Relaxed structures: CaYZn10

One point defect at a time was put into CaYZn10: Zn vacancy (site 2 of 5); Ca interstitial. The perfect cell has 24 atoms. Its lattice was held, and the atoms relaxed.

CaYZn10 (Pmmm), relaxed in r2SCAN (VASP):
{"group": "Pmmm", "cell": {"a": 4.148, "b": 5.288, "c": 9.195}, "sites": [["Ca", "1a", 0, 0, 0], ["Y", "1g", 0, 0.5, 0.5], ["Zn", "1d", 0.5, 0, 0.5], ["Zn", "1f", 0.5, 0.5, 0], ["Zn", "2q", 0, 0, 0.3314], ["Zn", "2r", 0, 0.5, 0.1653], ["Zn", "4v", 0.5, 0.2545, 0.2556]]}

CaYZn10 (Pmmm), relaxed in PBEsol (VASP):
{"group": "Pmmm", "cell": {"a": 4.134, "b": 5.248, "c": 9.121}, "sites": [["Ca", "1a", 0, 0, 0], ["Y", "1g", 0, 0.5, 0.5], ["Zn", "1d", 0.5, 0, 0.5], ["Zn", "1f", 0.5, 0.5, 0], ["Zn", "2q", 0, 0, 0.3318], ["Zn", "2r", 0, 0.5, 0.1656], ["Zn", "4v", 0.5, 0.2547, 0.256]]}

A neutral Zn vacancy (site 2 of 5) in CaYZn10 (Pmmm), 24-atom cell, relaxed in r2SCAN (VASP):
{"group": "Fmmm", "cell": {"a": 8.296, "b": 10.577, "c": 18.39}, "sites": [["Ca", "8e", 0.25, 0.25, 0], ["Y", "8d", 0.25, 0, 0.25], ["Zn", "4a", 0, 0, 0], ["Zn", "8c", 0, 0.25, 0.25], ["Zn", "16j", 0.25, 0.25, 0.1643], ["Zn", "16m", 0, 0.1204, 0.3703], ["Zn", "16m", 0, 0.1235, 0.1272], ["Zn", "16n", 0.2451, 0, 0.4198]]}

A neutral Zn vacancy (site 2 of 5) in CaYZn10 (Pmmm), 24-atom cell, relaxed in PBEsol (VASP):
{"group": "Fmmm", "cell": {"a": 8.268, "b": 10.496, "c": 18.242}, "sites": [["Ca", "8e", 0.25, 0.25, 0], ["Y", "8d", 0.25, 0, 0.25], ["Zn", "4a", 0, 0, 0], ["Zn", "8c", 0, 0.25, 0.25], ["Zn", "16j", 0.25, 0.25, 0.1647], ["Zn", "16m", 0, 0.1207, 0.3709], ["Zn", "16m", 0, 0.1232, 0.1274], ["Zn", "16n", 0.2448, 0, 0.42]]}

A neutral Ca interstitial in CaYZn10 (Pmmm), 24-atom cell, relaxed in r2SCAN (VASP):
25
Lattice="-4.1482 5.2883 0 -4.1482 -5.2883 0 4.1482 0 9.1951" pbc="T T T"
Zn -2.074 -2.537 0.069
Zn -2.074 2.537 0.069
Ca -3.64 0 0.239
Ca -0.508 0 0.239
Zn -4.148 -2.644 1.527
Zn -4.148 2.644 1.527
Zn -6.222 -1.298 2.273
Zn -6.222 1.298 2.273
Zn -2.074 -1.395 2.452
Zn -2.074 1.395 2.452
Zn -4.172 0 3.139
Zn 0.023 0 3.139
Y -4.148 -2.644 4.519
Y -4.148 2.644 4.519
Zn -2.074 0 4.584
Zn 2.074 0 4.634
Zn -4.096 0 6.205
Zn -0.053 0 6.205
Zn -2.074 -1.766 6.312
Zn -2.074 1.766 6.312
Zn 2.074 -1.234 6.966
Zn 2.074 1.234 6.966
Zn 0 -2.644 7.729
Zn 0 2.644 7.729
Ca -2.074 0 8.433

A neutral Ca interstitial in CaYZn10 (Pmmm), 24-atom cell, relaxed in PBEsol (VASP):
25
Lattice="-4.1339 5.248 0 -4.1339 -5.248 0 4.1339 0 9.121" pbc="T T T"
Zn -2.067 -2.511 0.062
Zn -2.067 2.511 0.062
Ca -3.621 0 0.237
Ca -0.513 0 0.237
Zn -4.134 -2.624 1.515
Zn -4.134 2.624 1.515
Zn -6.201 -1.288 2.254
Zn -6.201 1.288 2.254
Zn -2.067 -1.391 2.442
Zn -2.067 1.391 2.442
Zn -4.16 0 3.116
Zn 0.027 0 3.116
Y -4.134 -2.624 4.483
Zn -2.067 0 4.542
Y -4.134 2.624 4.483
Zn 2.067 0 4.604
Zn -4.078 0 6.161
Zn -0.056 0 6.161
Zn -2.067 -1.75 6.251
Zn -2.067 1.75 6.251
Zn 2.067 -1.224 6.912
Zn 2.067 1.224 6.912
Zn 0 -2.624 7.66
Zn 0 2.624 7.66
Ca -2.067 0 8.369
